Relaxed structures: RhPt5Zn6

One point defect at a time was put into RhPt5Zn6: Zn vacancy (next to 6 Pt, 2 Rh and 4 Zn); Zn vacancy (next to 7 Pt, 1 Rh and 4 Zn); Pt vacancy (next to 4 Pt and 8 Zn). The perfect cell has 24 atoms. Its lattice was held, and the atoms relaxed.

RhPt5Zn6 (P2/m), relaxed in r2SCAN (VASP):
{"group": "P2/m", "cell": {"a": 4.437, "b": 5.773, "c": 6.69, "beta": 100.27}, "sites": [["Pt", "1b", 0, 0.5, 0], ["Pt", "2m", 0.3361, 0, 0.6678], ["Pt", "2n", 0.3328, 0.5, 0.6651], ["Rh", "1a", 0, 0, 0], ["Zn", "2j", 0.5, 0.2471, 0], ["Zn", "4o", 0.164, 0.2472, 0.3303]]}

RhPt5Zn6 (P2/m), relaxed in PBEsol (VASP):
{"group": "P2/m", "cell": {"a": 4.427, "b": 5.724, "c": 6.649, "beta": 99.71}, "sites": [["Pt", "1b", 0, 0.5, 0], ["Pt", "2m", 0.3346, 0, 0.6673], ["Pt", "2n", 0.3321, 0.5, 0.6651], ["Rh", "1a", 0, 0, 0], ["Zn", "2j", 0.5, 0.247, 0], ["Zn", "4o", 0.165, 0.2475, 0.33]]}

A neutral Zn vacancy (next to 6 Pt, 2 Rh and 4 Zn) in RhPt5Zn6 (P2/m), 24-atom cell, relaxed in r2SCAN (VASP):
23
Lattice="-4.4365 5.7733 0.0141 -4.4365 -5.7733 0.0141 3.2647 0 6.572" pbc="T T T"
Zn -2.218 -1.455 0.007
Zn -6.655 -1.395 0.021
Rh -4.433 0.003 0.028
Zn -2.218 1.429 0.007
Pt -4.441 2.879 0.024
Zn -4.04 -4.345 2.134
Pt -1.859 -2.898 2.184
Zn -4.071 -1.421 2.196
Pt -6.301 0.01 2.179
Pt -1.855 0.01 2.202
Zn -4.093 1.432 2.189
Pt -1.841 2.88 2.219
Zn -4.074 4.335 2.195
Zn -1.516 -4.342 4.411
Pt -3.768 -2.893 4.381
Zn -1.534 -1.438 4.405
Pt -3.744 0.01 4.436
Pt 0.683 0.01 4.384
Pt -3.749 2.875 4.416
Zn -1.537 4.352 4.404
Zn -1.568 1.428 4.466
Rh -1.175 -5.77 6.573
Pt -1.167 -2.894 6.576

A neutral Zn vacancy (next to 6 Pt, 2 Rh and 4 Zn) in RhPt5Zn6 (P2/m), 24-atom cell, relaxed in PBEsol (VASP):
23
Lattice="-4.4267 5.7241 -0.0093 -4.4267 -5.7241 -0.0093 3.292 0 6.5606" pbc="T T T"
Zn -6.64 -1.389 -0.014
Zn -2.213 -1.438 -0.005
Rh -4.428 0.004 0.002
Zn -2.213 1.417 -0.005
Pt -4.436 2.853 -0.002
Zn -4.021 -4.308 2.105
Pt -6.276 0.012 2.132
Pt -1.845 -2.874 2.161
Zn -4.05 -1.406 2.165
Pt -1.836 0.009 2.185
Zn -4.068 1.421 2.159
Pt -1.824 2.856 2.201
Zn -4.052 4.294 2.163
Pt -3.737 -2.868 4.342
Zn -1.493 -4.303 4.383
Zn -1.509 -1.43 4.379
Pt -3.712 0.012 4.4
Pt 0.701 0.009 4.367
Zn -1.54 1.416 4.437
Pt -3.716 2.85 4.381
Zn -1.511 4.318 4.377
Pt -1.125 -2.871 6.544
Rh -5.56 0.004 6.531

A neutral Zn vacancy (next to 7 Pt, 1 Rh and 4 Zn) in RhPt5Zn6 (P2/m), 24-atom cell, relaxed in r2SCAN (VASP):
23
Lattice="-4.4365 5.7733 0.0141 -4.4365 -5.7733 0.0141 3.2647 0 6.572" pbc="T T T"
Pt -4.45 -2.896 0.031
Zn -6.681 -1.435 0.025
Rh -0.021 0.006 0.008
Zn -2.224 1.432 0.012
Zn -6.71 1.427 0.074
Pt -1.878 -2.898 2.213
Zn -4.091 -1.461 2.191
Pt -6.323 0.01 2.215
Pt -1.867 0.007 2.182
Zn -4.09 1.429 2.19
Pt -1.848 2.873 2.202
Zn -4.091 4.375 2.189
Zn -1.516 -4.34 4.4
Pt -3.729 -2.891 4.376
Zn -1.492 -1.441 4.414
Pt -3.7 0.011 4.423
Pt 0.718 0.006 4.377
Zn -1.46 1.427 4.358
Pt -3.712 2.878 4.401
Zn -1.491 4.357 4.416
Zn 1.019 -1.418 6.576
Rh -1.2 0.01 6.578
Pt -1.202 2.878 6.577

A neutral Zn vacancy (next to 7 Pt, 1 Rh and 4 Zn) in RhPt5Zn6 (P2/m), 24-atom cell, relaxed in PBEsol (VASP):
23
Lattice="-4.4267 5.7241 -0.0093 -4.4267 -5.7241 -0.0093 3.292 0 6.5606" pbc="T T T"
Pt -4.435 -2.875 0.015
Zn -6.663 -1.429 -0.011
Rh -0.015 0.008 0.015
Zn -6.69 1.416 0.035
Zn -2.22 1.419 -0.002
Pt -1.866 -2.874 2.192
Zn -4.067 -1.44 2.159
Pt -6.299 0.012 2.172
Pt -1.839 0.009 2.167
Zn -4.066 1.418 2.157
Pt -1.825 2.848 2.186
Zn -4.066 4.33 2.157
Pt -3.704 -2.869 4.331
Zn -1.442 1.417 4.336
Zn -1.491 -4.302 4.378
Zn -1.471 -1.434 4.389
Pt -3.673 0.008 4.382
Pt 0.731 0.008 4.354
Pt -3.684 2.854 4.362
Zn -1.471 4.323 4.39
Rh -1.164 0.009 6.542
Pt -1.164 2.855 6.541
Zn 1.054 -1.402 6.552

A neutral Pt vacancy (next to 4 Pt and 8 Zn) in RhPt5Zn6 (P2/m), 24-atom cell, relaxed in r2SCAN (VASP):
23
Lattice="-4.4365 5.7733 0.0141 -4.4365 -5.7733 0.0141 3.2647 0 6.572" pbc="T T T"
Pt -4.444 -2.887 0.021
Zn -2.216 -1.422 0.016
Zn -6.652 1.422 0.031
Zn -4.087 -4.331 2.227
Pt -1.9 -2.887 2.247
Zn -4.087 -1.442 2.227
Pt -6.313 0.008 2.232
Pt -1.876 -0.008 2.218
Zn -4.097 1.424 2.173
Pt -1.859 2.887 2.207
Zn -4.097 4.35 2.173
Zn -1.576 -4.309 4.424
Zn -1.576 -1.464 4.424
Pt -3.729 0.001 4.405
Pt 0.708 -0.001 4.391
Zn -1.442 1.468 4.41
Pt -3.74 2.887 4.385
Zn -1.442 4.306 4.41
Zn -3.403 -1.444 6.545
Zn 1.033 1.444 6.531
Rh -5.612 -0.007 6.574
Rh -1.175 0.007 6.559
Pt -1.15 2.887 6.566

A neutral Pt vacancy (next to 4 Pt and 8 Zn) in RhPt5Zn6 (P2/m), 24-atom cell, relaxed in PBEsol (VASP):
23
Lattice="-4.4267 5.7241 -0.0093 -4.4267 -5.7241 -0.0093 3.292 0 6.5606" pbc="T T T"
Pt -4.428 -2.862 0.002
Zn -2.208 -1.41 0.005
Zn -6.635 1.41 -0.004
Zn -4.077 1.413 2.145
Zn -4.077 4.311 2.145
Zn -4.066 -4.292 2.203
Pt -1.883 -2.862 2.219
Zn -4.066 -1.432 2.203
Pt -6.287 0.004 2.188
Pt -1.86 -0.004 2.197
Pt -1.849 2.862 2.181
Pt -3.709 2.862 4.348
Zn -1.553 -4.271 4.393
Zn -1.553 -1.453 4.393
Pt -3.7 0.011 4.365
Pt 0.727 -0.011 4.375
Zn -1.417 1.457 4.383
Zn -1.417 4.267 4.383
Zn -3.359 -1.434 6.494
Rh -5.563 -0.005 6.517
Rh -1.136 0.005 6.527
Zn 1.068 1.434 6.503
Pt -1.114 2.862 6.538
